Relaxed structures: Ni2Pd8Ga

In Ni2Pd8Ga, the spins of the Ni atoms were started parallel, alternating in sign from one plane of Ni to the next, or absent. Indices refer to the conventional cell of the ordered crystal (C2/m). The atoms, the lattice and the sizes of the moments relaxed in each state.

Ni2Pd8Ga (C2/m), spins ferromagnetic, relaxed in PBEsol (VASP):
{"group": "C2/m", "cell": {"a": 13.594, "b": 3.868, "c": 5.994, "beta": 105.64}, "sites": [["Ga", "2a", 0, 0, 0], ["Ni", "4i", 0.2255, 0.5, 0.636], ["Pd", "4i", 0.0453, 0.5, 0.7329], ["Pd", "4i", 0.097, 0, 0.4578], ["Pd", "4i", 0.143, 0.5, 0.1974], ["Pd", "4i", 0.1807, 0, 0.9178]]}

Ni2Pd8Ga (C2/m), spins alternating (110) planes, relaxed in PBEsol (VASP):
{"group": "C2/m", "cell": {"a": 13.563, "b": 3.873, "c": 6.001, "beta": 105.96}, "sites": [["Ga", "2c", 0, 0, 0.5], ["Ni", "4i", 0.2253, 0.5, 0.1362], ["Pd", "4i", 0.0454, 0.5, 0.2328], ["Pd", "4i", 0.0971, 0, 0.9576], ["Pd", "4i", 0.1429, 0.5, 0.6973], ["Pd", "4i", 0.1807, 0, 0.4179]]}

Ni2Pd8Ga (C2/m), no spin, relaxed in PBEsol (VASP):
{"group": "C2/m", "cell": {"a": 13.559, "b": 3.869, "c": 6.003, "beta": 106.01}, "sites": [["Ga", "2a", 0, 0, 0], ["Ni", "4i", 0.2254, 0.5, 0.6349], ["Pd", "4i", 0.0457, 0.5, 0.7321], ["Pd", "4i", 0.0969, 0, 0.4568], ["Pd", "4i", 0.1421, 0.5, 0.1957], ["Pd", "4i", 0.181, 0, 0.917]]}
